Tetragonal Mg2TaPd3 from first principles

This crystal was modelled from Mg2TaPt3 (P4/mmm) by replacing Pt by Pd.

The geometry is from r2SCAN (our DFT code, 500 eV cutoff) under symmetry constraints. Values from the hybrid HSE06 (our DFT code) and the machine-learned potential PET-MAD-S 1.6 follow a separate relaxation.

Computing times, on virtual CPUs of a shared AMD EPYC server
Method | k-points | One run
r2SCAN (our DFT code) | 13×13×4 | 40 s on 1 CPU
r2SCAN (VASP) | 13×13×4 | not given
TM (VASP) | 13×13×4 | not given
r2SCAN+SOC (our DFT code) | 13×13×4 | 91 s on 1 CPU
HSE06 (our DFT code) | 12×12×4 | 31 s on 8 CPUs
PET-MAD-S 1.6 | n/a | under 1 s on 1 CPU
One run is the wall time to compute the 6-atom cell from scratch, at fixed geometry with those k-points, plus any analysis of its bands, orbitals and charges, which differs between methods.

HSE06 tends to make a metal's bands too wide and its moments too large, so a GGA is often nearer to measurement. The density of states is a broadened average over interpolated bands, and can be 20% or more from the value at the Fermi level itself.

{"space_group": "P4/mmm (No. 123)", "abc_angstrom": [2.924, 2.924, 11.044], "angles": [90, 90, 90], "sites": [["Mg", "2g", 0, 0, 0.3387], ["Ta", "1a", 0, 0, 0], ["Pd", "1d", 0.5, 0.5, 0.5], ["Pd", "2h", 0.5, 0.5, 0.1735]]}

Formation energy (eV/atom): r2SCAN gives −0.544, HSE06 gives −0.662, PET-MAD-S 1.6 gives −0.544
Volume per atom (Å³): r2SCAN gives 15.74, HSE06 gives 15.76, PET-MAD-S 1.6 gives 15.84
Bulk modulus (GPa): PET-MAD-S 1.6 gives 110
Density of states within 0.4 eV of E_F (states/eV per atom): r2SCAN gives 0.43, HSE06 gives 0.35

It has no band gap in r2SCAN, and the states at the Fermi level are mainly Ta d and Pd d. It has none in HSE06 either. The force field EAM has no result, as it relaxes the crystal to another structure.

At 0 K, PET-MAD-S 1.6 finds no imaginary vibration in a supercell of 24 atoms.